Relaxed structures: RbKCl2

Films of RbKCl2 with (110) faces were cut to different thicknesses. Each has the bulk's composition, and bare surfaces. Indices refer to the conventional cell of the ordered crystal (P4/mmm). On the cubic axes of the simpler crystal in which K and Rb aren't told apart, (110) is of the type {100}. The in-plane lattice was held at the bulk's, and all atoms relaxed.

RbKCl2 (P4/mmm), relaxed in LDA (GPAW):
{"group": "P4/mmm", "cell": {"a": 4.405, "c": 6.229}, "sites": [["Cl", "1b", 0, 0, 0.5], ["Cl", "1c", 0.5, 0.5, 0], ["K", "1d", 0.5, 0.5, 0.5], ["Rb", "1a", 0, 0, 0]]}

The (110) surface of RbKCl2 (P4/mmm), 6.3 Å film, relaxed in LDA (GPAW):
8
Lattice="6.2293 0 0 0 6.2301 0 0 0 16.1252" pbc="T T F"
Cl 0 0 6.508
Rb 0 3.115 6.455
Cl 3.115 3.115 6.547
K 3.115 0 6.597
K 3.115 3.115 9.528
Cl 3.115 0 9.578
Cl 0 3.115 9.618
Rb 0 0 9.67

The (110) surface of RbKCl2 (P4/mmm), 9.4 Å film, relaxed in LDA (GPAW):
12
Lattice="6.2293 0 0 0 6.2301 0 0 0 19.2505" pbc="T T F"
Cl 0 0 6.445
Rb 0 3.115 6.452
K 3.115 0 6.615
Cl 3.115 3.115 6.607
Rb 0 0 9.625
Cl 3.115 0 9.625
Cl 0 3.115 9.625
K 3.115 3.115 9.625
K 3.115 0 12.636
Cl 3.115 3.115 12.644
Cl 0 0 12.805
Rb 0 3.115 12.798

The (110) surface of RbKCl2 (P4/mmm), 12.5 Å film, relaxed in LDA (GPAW):
16
Lattice="6.2293 0 0 0 6.2301 0 0 0 22.3757" pbc="T T F"
Cl 0 0 6.443
Rb 0 3.115 6.423
Cl 3.115 3.115 6.634
K 3.115 0 6.654
Rb 0 0 9.618
Cl 0 3.115 9.584
K 3.115 3.115 9.649
Cl 3.115 0 9.669
K 3.115 0 12.727
Cl 3.115 3.115 12.707
Cl 0 0 12.792
Rb 0 3.115 12.758
Cl 3.115 0 15.741
K 3.115 3.115 15.722
Cl 0 3.115 15.933
Rb 0 0 15.953
